Relaxed structures: Ba2BiTaO6

In Ba2BiTaO6, every Bi atom was replaced by Sc or La. Each began in the structure of Ba2BiTaO6, and the atoms and the lattice relaxed within its symmetry.

Ba2BiTaO6 (Pmm2), relaxed in MS2 (VASP):
{"group": "Pmm2", "cell": {"a": 4.066, "b": 7.992, "c": 5.403}, "sites": [["Ba", "2g", 0, 0.2541, 0.8669], ["Bi", "1d", 0.5, 0.5, 0.4051], ["O", "1a", 0, 0, 0.4097], ["O", "1b", 0, 0.5, 0.567], ["O", "1c", 0.5, 0, 0.039], ["O", "1d", 0.5, 0.5, 0.9977], ["O", "2h", 0.5, 0.2119, 0.542], ["Ta", "1c", 0.5, 0, 0.3833]]}

Ba2ScTaO6 (Pmm2), relaxed in MS2 (VASP):
{"group": "Pmm2", "cell": {"a": 4.101, "b": 8.279, "c": 4.138}, "sites": [["Ba", "2g", 0, 0.2709, 0.9556], ["O", "1a", 0, 0, 0.4649], ["O", "1b", 0, 0.5, 0.4615], ["O", "1c", 0.5, 0, 0.9728], ["O", "1d", 0.5, 0.5, 0.9632], ["O", "2h", 0.5, 0.2342, 0.4728], ["Sc", "1d", 0.5, 0.5, 0.4624], ["Ta", "1c", 0.5, 0, 0.438]]}

Ba2LaTaO6 (Pmm2), relaxed in MS2 (VASP):
{"group": "Pmm2", "cell": {"a": 4.057, "b": 7.963, "c": 5.553}, "sites": [["Ba", "2g", 0, 0.2535, 0.8603], ["La", "1d", 0.5, 0.5, 0.3994], ["O", "1a", 0, 0, 0.4105], ["O", "1b", 0, 0.5, 0.5693], ["O", "1c", 0.5, 0, 0.0488], ["O", "1d", 0.5, 0.5, 0.9953], ["O", "2h", 0.5, 0.2102, 0.5454], ["Ta", "1c", 0.5, 0, 0.3849]]}
